Crystal record: Sn2SiGeO8 (P21)

This crystal was built from SnGeO4 (P21212; itself made from GeO2 by substitution) by making a 2 + 2 superlattice of Ge and Si (100) planes.

Method
VASP relaxed the cell in r2SCAN, with PBE PAW potentials (O, Si, Ge_d, Sn_d), a 520 eV cutoff, Gaussian smearing of 0.02 eV. That geometry also served for the hybrid HSE06@PBE (GPAW). A copy was also relaxed with PBEsol (VASP).

Computing times, on virtual CPUs of a shared Intel Xeon server
Method | k-points | One run
r2SCAN (VASP) | 5×4×2 | not given
r2SCAN (GPAW) | 5×4×2 | 19 min on 8 CPUs
PBEsol (VASP) | 5×4×2 | not given
SCAN (VASP) | 5×4×2 | not given
HSE06@PBE (GPAW) | 3×2×1 | 2.2 min on 4 CPUs
One run is the wall time to compute the 24-atom cell from scratch, at fixed geometry with those k-points, plus any analysis of its bands, orbitals and charges, which differs between methods.

Structure
data_Sn2SiGeO8
_symmetry_space_group_name_H-M 'P21'
_symmetry_Int_Tables_number 4
_cell_length_a 6.009
_cell_length_b 4.526
_cell_length_c 9.057
_cell_angle_alpha 90
_cell_angle_beta 90.02
_cell_angle_gamma 90
loop_
_atom_site_label
_atom_site_fract_x
_atom_site_fract_y
_atom_site_fract_z
O1 0.1542 0.3261 0.53
O2 0.1418 0.3058 0.0362
O3 0.1419 0.6825 0.2238
O4 0.8462 0.1864 0.2898
O5 0.598 0.2963 0.5235
O6 0.6092 0.2981 0.024
O7 0.3895 0.2126 0.7681
O8 0.4028 0.1922 0.2793
Si1 0.6158 0.0022 0.379
Ge1 0.3844 0.4977 0.1293
Sn1 0.1329 0.0006 0.379
Sn2 0.8668 0.4995 0.1286

Stability
At 0 K, the machine-learned potential MACE-MPA-0+D3(BJ) finds no imaginary vibration in a supercell of 48 atoms.

Properties
Band gap (eV): r2SCAN gives 2.24, HSE06@PBE gives 3.38, PBEsol gives 1.40
Formation energy (eV/atom): r2SCAN gives −2.064, PBEsol gives −1.966
Volume per atom (Å³): r2SCAN gives 10.26, PBEsol gives 10.34
Harmonic-mean electron mass (m_e): r2SCAN gives 0.267, PBEsol gives 0.234

In r2SCAN the gap is direct in this ordered cell; the valence edge is mainly O p; the conduction edge is mainly Sn s and O s.